Relaxed structures: Nb3IrPt2

In Nb3IrPt2, every Pt atom was replaced by Ni, Ru or Pd. Each began in the structure of Nb3IrPt2, and the atoms and the lattice relaxed within its symmetry.

Nb3IrPt2 (P4/mmm), relaxed in LDA (VASP):
{"group": "P4/mmm", "cell": {"a": 2.787, "c": 11.984}, "sites": [["Ir", "1d", 0.5, 0.5, 0.5], ["Nb", "1a", 0, 0, 0], ["Nb", "2g", 0, 0, 0.3393], ["Pt", "2h", 0.5, 0.5, 0.1671]]}

Nb3IrPt2 (P4/mmm), relaxed in MS0 (VASP):
{"group": "P4/mmm", "cell": {"a": 2.798, "c": 12.037}, "sites": [["Ir", "1d", 0.5, 0.5, 0.5], ["Nb", "1a", 0, 0, 0], ["Nb", "2g", 0, 0, 0.3398], ["Pt", "2h", 0.5, 0.5, 0.1672]]}

Nb3IrPt2 (P4/mmm), relaxed in HSE06 (our DFT code):
{"group": "P4/mmm", "cell": {"a": 2.807, "c": 12.085}, "sites": [["Ir", "1d", 0.5, 0.5, 0.5], ["Nb", "1a", 0, 0, 0], ["Nb", "2g", 0, 0, 0.3403], ["Pt", "2h", 0.5, 0.5, 0.1676]]}

Nb3IrPt2 (P4/mmm), relaxed in vdW-DF2 (SIESTA):
{"group": "P4/mmm", "cell": {"a": 2.911, "c": 12.417}, "sites": [["Ir", "1d", 0.5, 0.5, 0.5], ["Nb", "1a", 0, 0, 0], ["Nb", "2g", 0, 0, 0.3405], ["Pt", "2h", 0.5, 0.5, 0.1674]]}

Nb3IrNi2 (P4/mmm), relaxed in PBEsol (our DFT code):
{"group": "P4/mmm", "cell": {"a": 2.777, "c": 11.247}, "sites": [["Ir", "1d", 0.5, 0.5, 0.5], ["Nb", "1a", 0, 0, 0], ["Nb", "2g", 0, 0, 0.3262], ["Ni", "2h", 0.5, 0.5, 0.1615]]}

Nb3IrNi2 (P4/mmm), relaxed in LDA (VASP):
{"group": "P4/mmm", "cell": {"a": 2.76, "c": 11.151}, "sites": [["Ir", "1d", 0.5, 0.5, 0.5], ["Nb", "1a", 0, 0, 0], ["Nb", "2g", 0, 0, 0.3249], ["Ni", "2h", 0.5, 0.5, 0.1609]]}

Nb3IrNi2 (P4/mmm), relaxed in MS0 (VASP):
{"group": "P4/mmm", "cell": {"a": 2.776, "c": 11.283}, "sites": [["Ir", "1d", 0.5, 0.5, 0.5], ["Nb", "1a", 0, 0, 0], ["Nb", "2g", 0, 0, 0.3274], ["Ni", "2h", 0.5, 0.5, 0.1613]]}

Nb3IrNi2 (P4/mmm), relaxed in HSE06 (our DFT code):
{"group": "P4/mmm", "cell": {"a": 2.777, "c": 11.347}, "sites": [["Ir", "1d", 0.5, 0.5, 0.5], ["Nb", "1a", 0, 0, 0], ["Nb", "2g", 0, 0, 0.3286], ["Ni", "2h", 0.5, 0.5, 0.1617]]}

Nb3IrNi2 (P4/mmm), relaxed in vdW-DF2 (SIESTA):
{"group": "P4/mmm", "cell": {"a": 2.885, "c": 11.551}, "sites": [["Ir", "1d", 0.5, 0.5, 0.5], ["Nb", "1a", 0, 0, 0], ["Nb", "2g", 0, 0, 0.3266], ["Ni", "2h", 0.5, 0.5, 0.1614]]}

Nb3IrRu2 (P4/mmm), relaxed in PBEsol (our DFT code):
{"group": "P4/mmm", "cell": {"a": 2.966, "c": 10.633}, "sites": [["Ir", "1d", 0.5, 0.5, 0.5], ["Nb", "1a", 0, 0, 0], ["Nb", "2g", 0, 0, 0.3252], ["Ru", "2h", 0.5, 0.5, 0.152]]}

Nb3IrRu2 (P4/mmm), relaxed in LDA (VASP):
{"group": "P4/mmm", "cell": {"a": 2.944, "c": 10.612}, "sites": [["Ir", "1d", 0.5, 0.5, 0.5], ["Nb", "1a", 0, 0, 0], ["Nb", "2g", 0, 0, 0.325], ["Ru", "2h", 0.5, 0.5, 0.1529]]}

Nb3IrRu2 (P4/mmm), relaxed in MS0 (VASP):
{"group": "P4/mmm", "cell": {"a": 2.977, "c": 10.638}, "sites": [["Ir", "1d", 0.5, 0.5, 0.5], ["Nb", "1a", 0, 0, 0], ["Nb", "2g", 0, 0, 0.3261], ["Ru", "2h", 0.5, 0.5, 0.1507]]}

Nb3IrRu2 (P4/mmm), relaxed in HSE06 (our DFT code):
{"group": "P4/mmm", "cell": {"a": 2.971, "c": 10.661}, "sites": [["Ir", "1d", 0.5, 0.5, 0.5], ["Nb", "1a", 0, 0, 0], ["Nb", "2g", 0, 0, 0.3241], ["Ru", "2h", 0.5, 0.5, 0.1481]]}

Nb3IrRu2 (P4/mmm), relaxed in vdW-DF2 (SIESTA):
{"group": "P4/mmm", "cell": {"a": 3.074, "c": 10.938}, "sites": [["Ir", "1d", 0.5, 0.5, 0.5], ["Nb", "1a", 0, 0, 0], ["Nb", "2g", 0, 0, 0.3254], ["Ru", "2h", 0.5, 0.5, 0.1518]]}

Nb3IrPd2 (P4/mmm), relaxed in PBEsol (our DFT code):
{"group": "P4/mmm", "cell": {"a": 2.799, "c": 12.019}, "sites": [["Ir", "1d", 0.5, 0.5, 0.5], ["Nb", "1a", 0, 0, 0], ["Nb", "2g", 0, 0, 0.3398], ["Pd", "2h", 0.5, 0.5, 0.1675]]}

Nb3IrPd2 (P4/mmm), relaxed in LDA (VASP):
{"group": "P4/mmm", "cell": {"a": 2.782, "c": 11.945}, "sites": [["Ir", "1d", 0.5, 0.5, 0.5], ["Nb", "1a", 0, 0, 0], ["Nb", "2g", 0, 0, 0.3391], ["Pd", "2h", 0.5, 0.5, 0.1673]]}

Nb3IrPd2 (P4/mmm), relaxed in MS0 (VASP):
{"group": "P4/mmm", "cell": {"a": 2.8, "c": 12.055}, "sites": [["Ir", "1d", 0.5, 0.5, 0.5], ["Nb", "1a", 0, 0, 0], ["Nb", "2g", 0, 0, 0.3408], ["Pd", "2h", 0.5, 0.5, 0.1677]]}

Nb3IrPd2 (P4/mmm), relaxed in HSE06 (our DFT code):
{"group": "P4/mmm", "cell": {"a": 2.808, "c": 12.08}, "sites": [["Ir", "1d", 0.5, 0.5, 0.5], ["Nb", "1a", 0, 0, 0], ["Nb", "2g", 0, 0, 0.3409], ["Pd", "2h", 0.5, 0.5, 0.1679]]}

Nb3IrPd2 (P4/mmm), relaxed in vdW-DF2 (SIESTA):
{"group": "P4/mmm", "cell": {"a": 2.912, "c": 12.413}, "sites": [["Ir", "1d", 0.5, 0.5, 0.5], ["Nb", "1a", 0, 0, 0], ["Nb", "2g", 0, 0, 0.341], ["Pd", "2h", 0.5, 0.5, 0.1682]]}

Nb3IrNi2 (P4/mmm), held on the lattice of Nb3IrPt2, relaxed in r2SCAN (our DFT code):
{"group": "P4/mmm", "cell": {"a": 2.821, "c": 12.104}, "sites": [["Ir", "1d", 0.5, 0.5, 0.5], ["Nb", "1a", 0, 0, 0], ["Nb", "2g", 0, 0, 0.3318], ["Ni", "2h", 0.5, 0.5, 0.1638]]}

Nb3IrNi2 (P4/mmm), held on the lattice of Nb3IrPt2, relaxed in PBEsol (our DFT code):
{"group": "P4/mmm", "cell": {"a": 2.802, "c": 12.036}, "sites": [["Ir", "1d", 0.5, 0.5, 0.5], ["Nb", "1a", 0, 0, 0], ["Nb", "2g", 0, 0, 0.331], ["Ni", "2h", 0.5, 0.5, 0.1636]]}

Nb3IrNi2 (P4/mmm), held on the lattice of Nb3IrPt2, relaxed in LDA (VASP):
{"group": "P4/mmm", "cell": {"a": 2.787, "c": 11.984}, "sites": [["Ir", "1d", 0.5, 0.5, 0.5], ["Nb", "1a", 0, 0, 0], ["Nb", "2g", 0, 0, 0.3299], ["Ni", "2h", 0.5, 0.5, 0.1632]]}

Nb3IrNi2 (P4/mmm), held on the lattice of Nb3IrPt2, relaxed in MS0 (VASP):
{"group": "P4/mmm", "cell": {"a": 2.798, "c": 12.037}, "sites": [["Ir", "1d", 0.5, 0.5, 0.5], ["Nb", "1a", 0, 0, 0], ["Nb", "2g", 0, 0, 0.3325], ["Ni", "2h", 0.5, 0.5, 0.1639]]}

Nb3IrNi2 (P4/mmm), held on the lattice of Nb3IrPt2, relaxed in HSE06 (our DFT code):
{"group": "P4/mmm", "cell": {"a": 2.808, "c": 12.079}, "sites": [["Ir", "1d", 0.5, 0.5, 0.5], ["Nb", "1a", 0, 0, 0], ["Nb", "2g", 0, 0, 0.3344], ["Ni", "2h", 0.5, 0.5, 0.1639]]}

Nb3IrNi2 (P4/mmm), held on the lattice of Nb3IrPt2, relaxed in vdW-DF2 (SIESTA):
{"group": "P4/mmm", "cell": {"a": 2.911, "c": 12.417}, "sites": [["Ir", "1d", 0.5, 0.5, 0.5], ["Nb", "1a", 0, 0, 0], ["Nb", "2g", 0, 0, 0.3323], ["Ni", "2h", 0.5, 0.5, 0.1639]]}
